Trigonal AgCuPdSn from first principles

The starting structure is that of Ag3Sn (P-6m2), with 1/3 of the Ag replaced by Pd and 1/3 of the Ag replaced by Cu in one ordered arrangement.

Method
The geometry is from PBEsol (VASP, 500 eV cutoff) under symmetry constraints. Values from the machine-learned potential PET-OMat-S follow a separate relaxation.

Computing times, on virtual CPUs of a shared server
Method | k-points | One run
PBEsol (VASP) | 13×13×4 | 60 s on 1 CPU
r2SCAN (VASP) | 13×13×4 | 4.6 min on 1 CPU
PET-OMat-S | n/a | under 1 s on 1 CPU
One run is the wall time to compute the 4-atom cell from scratch, at fixed geometry with those k-points, plus any analysis of its bands, orbitals and charges, which differs between methods.

A machine-learned potential finds that this structure, once disturbed, distorts and gains at least 158 meV per atom. The density of states is a broadened average over interpolated bands, and can be 20% or more from the value at the Fermi level itself. The Fermi velocity is from interpolated bands, which at times puts it 10 to 20% too low.

Properties
Property | Method and value
Formation energy (eV/atom) | PBEsol gives 0.129, PET-OMat-S gives 0.108
Volume per atom (Å³) | PBEsol gives 16.90, PET-OMat-S gives 17.80
Bulk modulus (GPa) | PET-OMat-S gives 84
Density of states at E_F (states/eV per atom) | PBEsol gives 0.47
Mean Fermi velocity (10⁵ m/s) | PBEsol gives 6.3

It has no band gap in PBEsol.

Stability
At 0 K, PET-OMat-S finds it unstable, with imaginary vibration in a supercell of 64 atoms (down to 39i cm⁻¹). In PBEsol it is unstable against its elements.

Structure
The crystal is trigonal (P3m1). Its primitive cell in extended XYZ format, in Å:
4
Lattice="3.0089 0 0 -1.5045 2.6058 0 0 0 8.6236" pbc="T T T"
Cu 1.504 0.869 2.272
Pd 0 0 4.159
Ag 1.504 0.869 6.338
Sn 0 0 0.166